Relaxed structures: BSbO4

One point defect at a time was put into BSbO4: B vacancy; Sb vacancy; Li interstitial. The perfect cell has 24 atoms. Its lattice was held, and the atoms relaxed.

BSbO4 (I-4), relaxed in r2SCAN (VASP):
{"group": "I-4", "cell": {"a": 4.755, "c": 6.981}, "sites": [["B", "2c", 0, 0.5, 0.25], ["O", "8g", 0.1668, 0.7016, 0.1371], ["Sb", "2a", 0, 0, 0]]}

A neutral B vacancy in BSbO4 (I-4), 24-atom cell, spin-polarized, relaxed in r2SCAN (VASP):
{"group": "I-4", "cell": {"a": 6.724, "c": 13.961}, "sites": [["B", "2a", 0, 0, 0], ["B", "2b", 0, 0, 0.5], ["B", "2c", 0, 0.5, 0.25], ["O", "8g", 0.0129, 0.2312, 0.7203], ["O", "8g", 0.019, 0.1852, 0.9394], ["O", "8g", 0.0228, 0.6769, 0.1899], ["O", "8g", 0.1084, 0.1335, 0.4372], ["Sb", "8g", 0.1893, 0.2625, 0.835]]}

A neutral B vacancy in BSbO4 (I-4), 24-atom cell, spin-polarized, relaxed in PBEsol (VASP):
{"group": "I-4", "cell": {"a": 6.761, "c": 13.845}, "sites": [["B", "2a", 0, 0, 0], ["B", "2b", 0, 0, 0.5], ["B", "2c", 0, 0.5, 0.25], ["O", "8g", 0.0171, 0.1846, 0.9399], ["O", "8g", 0.0193, 0.232, 0.7182], ["O", "8g", 0.0207, 0.6776, 0.19], ["O", "8g", 0.1087, 0.1382, 0.4391], ["Sb", "8g", 0.1935, 0.2646, 0.8359]]}

A neutral Sb vacancy in BSbO4 (I-4), 24-atom cell, spin-polarized, relaxed in r2SCAN (VASP):
23
Lattice="-4.7549 -4.7549 0 -4.7549 4.7549 0 0 -4.7549 -6.9806" pbc="T T T"
Sb -4.77 -4.752 -6.926
O -6.172 -5.463 -5.88
O -3.368 -4.041 -5.88
O -7.989 -3.826 -5.919
O -6.306 -0.924 -5.919
B -2.427 -4.854 -5.097
B -7.113 -4.651 -5.097
O -1.608 -3.907 -4.351
O -3.177 -0.843 -4.351
O -3.131 -5.881 -4.339
O -6.408 -3.624 -4.339
Sb -2.392 -2.375 -3.58
Sb -7.147 -2.375 -3.055
O -3.821 -3.067 -2.574
O -0.964 -1.683 -2.574
O -5.581 -1.252 -2.62
O -3.959 1.257 -2.62
B -4.726 -2.229 -1.843
B -4.813 2.234 -1.843
O -5.941 -2.99 -1.496
O -8.354 -1.76 -1.496
O -4.02 -1.502 -0.804
O -5.52 1.507 -0.804

A neutral Sb vacancy in BSbO4 (I-4), 24-atom cell, spin-polarized, relaxed in PBEsol (VASP):
23
Lattice="-4.7809 -4.7809 0 -4.7809 4.7809 0 0 -4.7809 -6.9225" pbc="T T T"
Sb -4.796 -4.778 -6.892
O -6.2 -5.503 -5.826
O -3.392 -4.054 -5.826
O -7.962 -3.764 -5.816
O -6.411 -1.012 -5.816
B -2.452 -4.887 -5.065
B -7.14 -4.67 -5.065
O -3.185 -5.911 -4.289
O -1.612 -3.955 -4.319
O -6.407 -3.646 -4.289
O -3.198 -0.821 -4.319
Sb -2.405 -2.388 -3.586
Sb -7.186 -2.388 -2.999
O -3.869 -3.072 -2.595
O -0.942 -1.704 -2.595
O -5.62 -1.222 -2.585
O -3.972 1.227 -2.585
B -4.755 -2.222 -1.846
B -4.837 2.227 -1.846
O -5.96 -2.986 -1.462
O -8.412 -1.79 -1.462
O -4.016 -1.514 -0.813
O -5.575 1.519 -0.813

A neutral Li interstitial in BSbO4 (I-4), 24-atom cell, spin-polarized, relaxed in r2SCAN (VASP):
25
Lattice="-4.7549 -4.7549 0 -4.7549 4.7549 0 0 -4.7549 -6.9806" pbc="T T T"
Li -2.169 -2.499 -6.577
O -8.127 -4.103 -6.092
O -3.249 -4.028 -6.145
O -6.122 -5.589 -6.024
O -6.064 -0.783 -5.916
B -7.178 -4.797 -5.244
B -2.289 -4.703 -5.216
O -6.357 -3.787 -4.524
O -1.626 -3.592 -4.55
O -3.118 -5.596 -4.398
O -3.079 -1.022 -4.401
Sb -7.09 -2.338 -3.578
Sb -2.263 -2.323 -3.211
O -3.804 1.726 -2.611
O -3.862 -3.226 -2.545
O -5.743 -1.615 -2.474
O -0.626 -1.182 -1.895
B -4.752 -2.429 -1.73
B -4.519 2.414 -1.547
O -3.904 -1.439 -1.016
O -5.46 1.392 -0.99
O -5.52 -3.283 -0.794
O -3.63 3.022 -0.553
Sb -4.748 4.576 -0.17
Sb -4.72 -0.053 -0.034

A neutral Li interstitial in BSbO4 (I-4), 24-atom cell, spin-polarized, relaxed in PBEsol (VASP):
25
Lattice="-4.7809 -4.7809 0 -4.7809 4.7809 0 0 -4.7809 -6.9225" pbc="T T T"
Li -2.177 -2.505 -6.516
O -3.267 -4.038 -6.097
O -6.16 -5.621 -5.973
O -8.168 -4.124 -6.028
O -6.113 -0.796 -5.849
B -7.201 -4.821 -5.192
B -2.31 -4.717 -5.165
O -6.364 -3.799 -4.505
O -1.629 -3.597 -4.521
O -3.145 -5.596 -4.339
O -3.075 -1.01 -4.334
Sb -7.119 -2.341 -3.56
Sb -2.271 -2.341 -3.147
O -3.824 1.723 -2.609
O -3.892 -3.268 -2.516
O -5.759 -1.615 -2.446
O -0.644 -1.205 -1.912
B -4.78 -2.455 -1.711
B -4.55 2.422 -1.555
O -3.91 -1.473 -1.004
O -5.509 1.399 -1.019
O -5.566 -3.302 -0.785
O -3.667 3.027 -0.554
Sb -4.777 4.599 -0.161
Sb -4.746 -0.053 -0.052
